Relaxed structures: Ag2CdSiS3Se

Films of Ag2CdSiS3Se with (010) faces were cut to different thicknesses. Each has the bulk's composition, and bare surfaces. Indices refer to the conventional cell of the ordered crystal (Cm). On the tetragonal axes of the simpler crystal in which S and Se aren't told apart, (010) is of the type {110}. The in-plane lattice was held at the bulk's, and all atoms relaxed.

Ag2CdSiS3Se (Cm), relaxed in r2SCAN+rVV10:
{"group": "Cm", "cell": {"a": 7.97, "b": 7.827, "c": 7.007, "beta": 123.98}, "sites": [["Ag", "4b", 0.4898, 0.2743, 0.9994], ["Cd", "2a", 0.0165, 0.5, 0.5133], ["S", "2a", 0.1301, 0, 0.3046], ["S", "4b", 0.1167, 0.218, 0.7389], ["Se", "2a", 0.1727, 0.5, 0.2667], ["Si", "2a", 0.017, 0, 0.5174]]}

The (010) surface of Ag2CdSiS3Se (Cm), 3.9 Å film, relaxed in HSE06:
8
Lattice="7.1497 -0.068 0 -2.5345 6.6197 0 0 0 16.5845" pbc="T T F"
S 2.561 1.382 6.56
Ag 1.712 3.689 6.914
Si 3.425 0.432 8.292
Cd 0.587 1.154 8.292
S 0.098 5.034 8.292
Se 3.071 6.366 8.292
Ag 1.712 3.689 9.67
S 2.561 1.382 10.024

The (010) surface of Ag2CdSiS3Se (Cm), 3.9 Å film, relaxed in PBEsol:
8
Lattice="7.0037 -0.0031 0 -2.4238 6.5114 0 0 0 16.5845" pbc="T T F"
S 2.56 1.416 6.528
Ag 1.632 3.607 6.951
Si 3.4 0.488 8.292
Cd 0.584 1.203 8.292
S 0.117 4.99 8.292
Se 3.13 6.243 8.292
Ag 1.632 3.607 9.633
S 2.56 1.416 10.056

The (010) surface of Ag2CdSiS3Se (Cm), 3.9 Å film, relaxed in r2SCAN:
8
Lattice="7.1191 -0.0519 0 -2.509 6.5944 0 0 0 16.5845" pbc="T T F"
S 2.589 1.389 6.543
Ag 1.666 3.641 6.938
Si 3.428 0.444 8.292
Cd 0.582 1.216 8.292
S 0.091 5.025 8.292
Se 3.1 6.35 8.292
Ag 1.666 3.641 9.647
S 2.589 1.389 10.041

The (010) surface of Ag2CdSiS3Se (Cm), 3.9 Å film, relaxed in r2SCAN+rVV10:
8
Lattice="7.0832 -0.0451 0 -2.4903 6.5579 0 0 0 16.5845" pbc="T T F"
S 2.587 1.389 6.542
Ag 1.659 3.631 6.942
Si 3.413 0.442 8.292
Cd 0.58 1.217 8.292
S 0.071 4.997 8.292
Se 3.098 6.294 8.292
Ag 1.659 3.631 9.642
S 2.587 1.389 10.043

The (010) surface of Ag2CdSiS3Se (Cm), 7.8 Å film, relaxed in HSE06:
16
Lattice="7.1497 -0.068 0 -2.5345 6.6197 0 0 0 20.4981" pbc="T T F"
S 2.424 0.608 6.352
Ag 1.903 2.83 6.991
Se 5.699 0.731 7.87
Si 3.455 0.151 8.07
S 1.04 4.584 8.382
Cd -1.065 3.173 8.805
S 2.497 0.92 9.861
Ag 0.004 0.234 10.016
Ag 2.312 3.51 10.483
S 4.804 4.196 10.637
Cd 1.242 6.449 11.693
S 5.882 1.24 12.116
Si 5.762 3.427 12.428
Se 0.856 4.075 12.628
Ag 4.21 6.106 13.507
S 4.731 3.884 14.146

The (010) surface of Ag2CdSiS3Se (Cm), 7.8 Å film, relaxed in PBEsol:
16
Lattice="7.0037 -0.0031 0 -2.4238 6.5114 0 0 0 20.4981" pbc="T T F"
S 2.286 0.614 6.407
Ag 1.81 2.761 7.172
Se 5.63 0.727 7.816
Si 3.377 0.209 8.115
S 1.085 4.542 8.503
Cd -0.956 3.034 8.845
S 2.466 1.006 9.93
Ag 0.05 0.313 9.972
Ag 2.34 3.567 10.526
S 4.756 4.26 10.568
Cd 1.334 6.288 11.653
S 5.798 1.284 11.995
Si 5.667 3.463 12.383
Se 0.916 3.984 12.682
Ag 4.1 6.015 13.326
S 4.576 3.868 14.091

The (010) surface of Ag2CdSiS3Se (Cm), 7.8 Å film, relaxed in r2SCAN:
16
Lattice="7.1191 -0.0519 0 -2.509 6.5944 0 0 0 20.4981" pbc="T T F"
S 2.349 0.587 6.393
Ag 1.85 2.782 7.112
Se 5.678 0.723 7.812
Si 3.433 0.162 8.089
S 1.062 4.581 8.458
Cd -1.026 3.109 8.815
S 2.522 0.973 9.891
Ag 0.047 0.313 9.955
Ag 2.352 3.584 10.543
S 4.827 4.244 10.607
Cd 1.279 6.38 11.683
S 5.876 1.257 12.04
Si 5.738 3.433 12.409
Se 0.864 4.046 12.686
Ag 4.155 6.053 13.386
S 4.654 3.858 14.105

The (010) surface of Ag2CdSiS3Se (Cm), 7.8 Å film, relaxed in r2SCAN+rVV10:
16
Lattice="7.0832 -0.0451 0 -2.4903 6.5579 0 0 0 20.4981" pbc="T T F"
S 2.297 0.561 6.423
Ag 1.827 2.756 7.158
Se 5.651 0.724 7.782
Si 3.414 0.165 8.104
S 1.078 4.56 8.507
Cd -1.008 3.08 8.817
Ag 0.065 0.333 9.911
S 2.524 0.995 9.908
Ag 2.362 3.59 10.587
S 4.821 4.251 10.59
Cd 1.288 6.337 11.681
S 5.865 1.259 11.991
Si 5.711 3.422 12.394
Se 0.864 4.026 12.716
Ag 4.123 6.012 13.34
S 4.593 3.817 14.075

The (010) surface of Ag2CdSiS3Se (Cm), 11.7 Å film, relaxed in HSE06:
24
Lattice="7.1497 -0.068 0 -2.5345 6.6197 0 0 0 24.4118" pbc="T T F"
S 2.408 0.558 6.407
Ag 1.936 2.798 6.935
Se 5.685 0.67 7.885
Si 3.447 0.104 8.126
S 0.975 4.529 8.258
Cd -1.107 3.145 8.713
S 2.518 0.773 9.965
Ag -0.026 0.295 10.056
Ag 2.335 3.31 10.078
S 4.732 4.181 10.527
Cd 3.601 0.085 12.206
S 5.92 1.227 12.206
Si 5.775 3.369 12.206
Se 0.833 4.05 12.206
S 4.732 4.181 13.885
Ag 2.335 3.31 14.334
Ag -0.026 0.295 14.356
S 2.518 0.773 14.447
Cd -1.107 3.145 15.699
S 0.975 4.529 16.154
Si 3.447 0.104 16.285
Se 5.685 0.67 16.527
Ag 1.936 2.798 17.477
S 2.408 0.558 18.005

The (010) surface of Ag2CdSiS3Se (Cm), 11.7 Å film, relaxed in PBEsol:
24
Lattice="7.0037 -0.0031 0 -2.4238 6.5114 0 0 0 24.4118" pbc="T T F"
S 2.321 0.564 6.433
Ag 1.888 2.725 7.115
Se 5.621 0.669 7.892
Si 3.369 0.147 8.167
S 0.986 4.472 8.35
Cd -1.033 3.029 8.806
S 2.444 0.814 10.02
Ag -0.043 0.358 10.091
Ag 2.37 3.294 10.074
S 4.646 4.246 10.521
Cd 3.546 0.092 12.206
S 5.836 1.25 12.206
Si 5.686 3.414 12.206
Se 0.914 3.976 12.206
S 4.646 4.246 13.891
Ag -0.043 0.358 14.32
Ag 2.37 3.294 14.338
S 2.444 0.814 14.392
Cd -1.033 3.029 15.606
S 0.986 4.472 16.062
Si 3.369 0.147 16.244
Se 5.621 0.669 16.52
Ag 1.888 2.725 17.297
S 2.321 0.564 17.979

The (010) surface of Ag2CdSiS3Se (Cm), 11.7 Å film, relaxed in r2SCAN:
24
Lattice="7.1191 -0.0519 0 -2.509 6.5944 0 0 0 24.4118" pbc="T T F"
S 2.37 0.552 6.42
Ag 1.912 2.758 7.045
Se 5.67 0.651 7.871
Si 3.423 0.106 8.135
S 0.962 4.517 8.298
Cd -1.096 3.09 8.746
S 2.513 0.789 9.982
Ag -0.024 0.357 10.059
Ag 2.368 3.314 10.059
S 4.723 4.221 10.527
Cd 3.6 0.072 12.206
S 5.906 1.244 12.206
Si 5.762 3.396 12.206
Se 0.867 4.021 12.206
S 4.723 4.221 13.885
Ag -0.024 0.357 14.353
S 2.513 0.789 14.429
Ag 2.368 3.314 14.353
Cd -1.096 3.09 15.666
S 0.962 4.517 16.114
Si 3.423 0.106 16.277
Se 5.67 0.651 16.541
Ag 1.912 2.758 17.366
S 2.37 0.552 17.992

The (010) surface of Ag2CdSiS3Se (Cm), 11.7 Å film, relaxed in r2SCAN+rVV10:
24
Lattice="7.0832 -0.0451 0 -2.4903 6.5579 0 0 0 24.4118" pbc="T T F"
S 2.34 0.535 6.44
Ag 1.904 2.734 7.087
Se 5.648 0.64 7.874
Si 3.403 0.103 8.151
S 0.958 4.487 8.334
Cd -1.098 3.062 8.764
S 2.503 0.792 9.999
Ag -0.026 0.38 10.07
Ag 2.379 3.304 10.076
S 4.704 4.231 10.531
Cd 3.588 0.07 12.206
S 5.88 1.247 12.206
Si 5.738 3.399 12.206
Se 0.879 3.996 12.206
S 4.704 4.231 13.881
Ag -0.026 0.38 14.341
Ag 2.379 3.304 14.336
S 2.503 0.792 14.413
Cd -1.098 3.062 15.648
S 0.958 4.487 16.078
Si 3.403 0.103 16.261
Se 5.648 0.64 16.537
Ag 1.904 2.734 17.325
S 2.34 0.535 17.972

The (010) surface of Ag2CdSiS3Se (Cm), 15.7 Å film, relaxed in HSE06:
32
Lattice="7.1497 -0.068 0 -2.5345 6.6197 0 0 0 28.3254" pbc="T T F"
S 2.372 0.526 6.366
Ag 1.887 2.763 6.916
Se 5.654 0.69 7.819
Si 3.427 0.08 8.077
S 0.96 4.507 8.254
Cd -1.133 3.131 8.765
Ag -0.01 0.253 9.931
S 2.503 0.772 9.909
Ag 2.352 3.315 10.073
S 4.733 4.182 10.599
Cd 3.592 0.056 12.12
S 5.904 1.194 12.078
Se 0.848 4.024 12.215
Si 5.793 3.328 12.261
Ag 0.008 0.073 13.972
S 4.782 4.055 13.991
S 2.475 0.779 14.335
Ag 2.316 3.349 14.353
Si 3.486 0.052 16.064
Se 5.69 0.68 16.111
Cd -1.251 3.4 16.206
S 1.062 4.538 16.248
S 2.426 0.906 17.727
Ag 0.045 0.039 18.252
Ag 2.297 3.529 18.394
S 4.811 4.048 18.416
Cd 1.174 6.407 19.56
S 5.802 1.163 20.071
Si 5.735 3.356 20.249
Se 0.812 4.033 20.506
Ag 4.194 6.039 21.409
S 4.68 3.802 21.959

The (010) surface of Ag2CdSiS3Se (Cm), 15.7 Å film, relaxed in PBEsol:
32
Lattice="7.0037 -0.0031 0 -2.4238 6.5114 0 0 0 28.3254" pbc="T T F"
S 2.273 0.529 6.42
Ag 1.832 2.688 7.124
Se 5.583 0.685 7.837
Si 3.346 0.117 8.139
S 0.966 4.445 8.379
Cd -1.073 3.009 8.864
Ag -0.023 0.32 9.984
S 2.432 0.815 9.987
Ag 2.403 3.301 10.084
S 4.657 4.244 10.611
S 5.816 1.209 12.084
Cd 3.527 0.069 12.153
Se 0.926 3.953 12.233
Si 5.708 3.358 12.277
Ag 0.02 0.083 13.947
S 4.687 4.085 14.011
S 2.397 0.831 14.314
Ag 2.31 3.337 14.378
Si 3.418 0.104 16.048
Se 5.64 0.696 16.093
Cd -1.187 3.326 16.172
S 1.103 4.466 16.241
S 2.367 0.99 17.714
Ag 0.113 0.047 18.241
Ag 2.267 3.574 18.342
S 4.722 4.069 18.339
Cd 1.217 6.263 19.462
S 5.68 1.188 19.946
Si 5.636 3.371 20.186
Se 0.869 3.943 20.488
Ag 4.122 5.943 21.201
S 4.563 3.784 21.905

The (010) surface of Ag2CdSiS3Se (Cm), 15.7 Å film, relaxed in r2SCAN:
32
Lattice="7.1191 -0.0519 0 -2.509 6.5944 0 0 0 28.3254" pbc="T T F"
S 2.312 0.511 6.396
Ag 1.846 2.716 7.043
Se 5.623 0.68 7.798
Si 3.395 0.079 8.095
S 0.946 4.493 8.318
Cd -1.136 3.078 8.802
Ag -0.005 0.324 9.916
S 2.499 0.792 9.938
Ag 2.402 3.327 10.068
S 4.734 4.23 10.612
Cd 3.589 0.038 12.132
S 5.888 1.205 12.061
Se 0.885 3.988 12.235
Si 5.786 3.343 12.267
Ag 0.024 0.078 13.924
S 4.771 4.064 13.998
S 2.466 0.793 14.327
Ag 2.329 3.349 14.401
Si 3.481 0.072 16.058
Se 5.699 0.665 16.091
Cd -1.226 3.362 16.194
S 1.074 4.528 16.265
S 2.429 0.958 17.714
Ag 0.097 0.056 18.258
Ag 2.3 3.596 18.409
S 4.804 4.064 18.387
Cd 1.169 6.349 19.524
S 5.761 1.17 20.008
Si 5.7 3.351 20.231
Se 0.809 4.003 20.528
Ag 4.151 5.988 21.283
S 4.617 3.782 21.929

The (010) surface of Ag2CdSiS3Se (Cm), 15.7 Å film, relaxed in r2SCAN+rVV10:
32
Lattice="7.0832 -0.0451 0 -2.4903 6.5579 0 0 0 28.3254" pbc="T T F"
S 2.264 0.485 6.436
Ag 1.825 2.687 7.104
Se 5.592 0.678 7.801
Si 3.37 0.076 8.124
S 0.947 4.464 8.38
Cd -1.139 3.052 8.832
Ag -0.003 0.348 9.918
S 2.489 0.8 9.968
Ag 2.421 3.322 10.111
S 4.723 4.246 10.632
S 5.859 1.204 12.049
Cd 3.576 0.028 12.142
Si 5.765 3.338 12.28
Se 0.901 3.956 12.265
Ag 0.033 0.08 13.889
S 4.749 4.053 14.009
S 2.453 0.796 14.317
Ag 2.33 3.336 14.436
Si 3.468 0.082 16.046
Se 5.688 0.654 16.06
Cd -1.211 3.33 16.184
S 1.072 4.506 16.276
S 2.426 0.989 17.693
Ag 0.125 0.066 18.214
Ag 2.293 3.604 18.408
S 4.785 4.056 18.357
Cd 1.157 6.309 19.494
S 5.734 1.162 19.945
Si 5.666 3.332 20.201
Se 0.805 3.979 20.525
Ag 4.121 5.943 21.221
S 4.561 3.742 21.889
